Trigonal Sc2H2ClBr3 from first principles

The starting structure is a calculated one from the Open Quantum Materials Database.

Method
Structure relaxed by HSE06+D3 in the program VASP. Also run on that structure: RPA@r2SCAN (VASP). Relaxed separately: r2SCAN+D3(BJ) (our DFT code).

Computing times, on virtual CPUs of a shared AMD EPYC server
Method | k-points | One run
HSE06+D3 (VASP) | 4×4×1 | not given
r2SCAN+D3(BJ) (our DFT code) | 8×8×2 | 31 s on 1 CPU
r2SCAN (Quantum ESPRESSO) | 8×8×2 | not given
TASK (GPAW) | 8×8×2 | not given
HISS (our DFT code) | 5×5×1 | 44 s on 1 CPU
RPA@r2SCAN (VASP) | n/a | not given
HSE06+BSE (VASP) | 10×10×3 | not given
One run is the wall time to compute the 8-atom cell from scratch, at fixed geometry with those k-points, plus any analysis of its bands, orbitals and charges, which differs between methods. Semilocal runs correct the energies, forces and stresses of HSE06+D3 (VASP) for a coarse k-mesh, and a single run's time leaves them out. The time of a method with +BSE in its name includes its semilocal bands and screening, but not the run whose gap it borrows. The RPA's time for a cell covers about twenty starts of its program, on the primitive cell and several k-meshes, which count as one run.

The formation energy's elemental references include the Br2 molecule. The RPA's numerical error is about 5 meV per atom in a crystal with a clear gap and 15 in one without, or at times three times that, so it doesn't resolve smaller differences. HSE06+D3 (VASP): In tests on layered crystals, this functional mostly had a layer's own lattice within 1%, but put the layers 2 to 3% too far apart. The HSE06+D3 k-mesh is coarse, which can put its gap about 0.1 eV off.

Structure
{"space_group": "P3m1 (No. 156)", "abc_angstrom": [3.556, 3.556, 13.948], "angles": [90, 90, 120], "sites": [["H", "1b", 0.3333, 0.6667, 0.494], ["H", "1c", 0.6667, 0.3333, 0.0031], ["Cl", "1c", 0.6667, 0.3333, 0.3732], ["Sc", "1a", 0, 0, 0.0033], ["Sc", "1a", 0, 0, 0.4919], ["Br", "1b", 0.3333, 0.6667, 0.1349], ["Br", "1b", 0.3333, 0.6667, 0.8714], ["Br", "1c", 0.6667, 0.3333, 0.6243]]}

Properties
Property | HSE06+D3 | r2SCAN+D3(BJ) | RPA@r2SCAN
Band gap (eV) | 3.78 | 2.97 | n/a
Formation energy (eV/atom) | n/a | −1.733 | −1.617
Volume per atom (Å³) | 19.09 | 18.61 | n/a
Highest TO phonon at Γ (cm⁻¹) | 1129 | 1118 | n/a

In HSE06+D3 the gap is indirect. GLLB-SC in the program GPAW has no result, as it didn't converge within the allowed steps. Excitons were added by the Bethe-Salpeter equation (HSE06+BSE, in VASP), on r2SCAN bands moved rigidly to the gap of HSE06+D3. In tests, such excitons' binding energies lay 10 to 90% above those of published calculations. The ions are held still. In a polar crystal their screening weakens the real binding, at times severalfold if it is well under 1 eV. The equation's k-mesh and limited bands can put its refractive index 5% off, or 10% near the absorption edge. HSE06's gap is often 1 to 3 eV too narrow in a wide-gap crystal, and about 1 eV in a thin film, which puts the excitons too low by as much, and an index up to 15% too high. In HSE06+BSE, the lowest direct exciton's binding energy is 0.54 eV, the lowest bright exciton's energy is 3.31 eV and the mean refractive index at 589 nm is 2.45. The binding energy counts from the smallest direct gap, and that exciton is dark or weak.

Stability
At 0 K, HSE06+D3 finds no imaginary vibration at the zone centre.